Crystal record: Ba5Co2BiO10 (Cm)

The starting structure is that of Sr5Ni2BiO10 (I4/mmm), with Ni replaced by Co, and Sr replaced by Ba.

VASP relaxed the atoms and the lattice in PBE+U, with PBE PAW potentials (O, Co, Ba_sv_GW, Bi), a 520 eV cutoff, Gaussian smearing of 0.05 eV, U = 3.32 eV on Co d and 4×4×4 k-points along the computed cell's own vectors. r2SCAN was run once at that geometry, with no U, from the same starting spins. The spins are collinear and spin–orbit coupling is left out, so no moment has an orbital part. An atom's moment is the part within a sphere round it, so the atoms' moments needn't add up to the cell's. In a test, such moments on V to Ni lay typically 0.2 to 0.4 μB from measured ordered moments. In a test, a search of spin orders like the one below ended with antiparallel spins for three in four known antiferromagnets, and with parallel ones for seven in eight ferromagnets.

Computing times, on virtual CPUs of a shared Intel Xeon server
Method | k-points | Work | Runs | Total CPU time
PBE+U (VASP) | 4×4×4 | 1 cell of 18 atoms, relaxed | 42 | 41 h
r2SCAN (VASP) | 4×4×4 | 1 cell of 18 atoms, fixed geometry | 1 | 1.8 h
A total includes any relaxation, mostly from another method's geometry, and further runs for band edges, spin states, other properties or references, whose cells and meshes can differ.

The PBE+U formation energy is against the pure elements, each relaxed by the same method but with no U on Co. It includes the fitted corrections of Wang et al. (2021) that the Materials Project uses: −0.687 eV for each O and −1.638 eV for each Co. In a test on known compounds, such values lay typically 0.05 eV per atom from measured enthalpies, and over 0.18 in one case of ten. It doesn't show whether the crystal is stable against other compounds.

Property | Method and value
Net spin moment of the 18-atom cell | PBE+U gives 7.00 μB, r2SCAN gives 7.00 μB
Formation energy | PBE+U gives −2.350 eV/atom
Volume | PBE+U gives 16.93 Å³ per atom

In PBE+U the state given has parallel spins, and a gap at the computed k-points. Its spins started with sizes of 4 μB on Co. The crystal was first relaxed from a start with parallel spins, and one other pattern of signs was then tried at that geometry. The first state was taken further. The other had antiparallel spins that cancel, and lay 160 meV per atom of Co above it. An order that wasn't tried may lie lower. While the symmetry was kept, the lowest of these states had partly filled d levels and no gap. So it was relaxed again with no symmetry, which lets the d orbitals fill otherwise. That lowered it by 81 meV per atom, and gave the structure and values here. The orders weren't compared again. Any distortions of under 0.02 Å were then averaged out. The crystal started in the space group I4/mmm and ended in Cm. That change may belong to this one state at 0 K, and need not be seen in a sample.

The crystal is monoclinic, Cm (No. 8), with a = 7.916 Å, b = 7.917 Å, c = 10.500 Å, β = 112.1°. These and the sites are of the conventional cell, and the computed one has 18 atoms.

Element | Site | Position | Spin moment in PBE+U (μB) | Spin moment in r2SCAN (μB)
O | 2a | 0.0267, 0, 0.5034 | 0.27 | 0.31
O | 2a | 0.4824, 0, 0.5053 | 0.27 | 0.31
O | 4b | 0.2513, 0.2726, 0.4975 | 0.27 | 0.31
O | 2a | 0.1389, 0, 0.2704 | 0.16 | 0.18
O | 2a | 0.8693, 0, 0.7314 | 0.16 | 0.18
O | 2a | 0.6109, 0, 0.2298 | −0.16 | −0.18
O | 2a | 0.3822, 0, 0.7716 | −0.16 | −0.18
O | 4b | 0.2164, 0.2960, 0.0009 | −0.02 | −0.02
Co | 2a | 0.7633, 0, 0.5217 | 2.89 | 2.81
Co | 2a | 0.2426, 0, 0.4802 | 2.89 | 2.81
Ba | 2a | 0.0084, 0, 0.0009 | 0.01 | 0.01
Ba | 4b | 0.4005, 0.2510, 0.2974 | 0.00 | 0.00
Ba | 4b | 0.1039, 0.2508, 0.7043 | 0.00 | 0.00
Bi | 2a | 0.5367, 0, 0.0008 | −0.06 | −0.04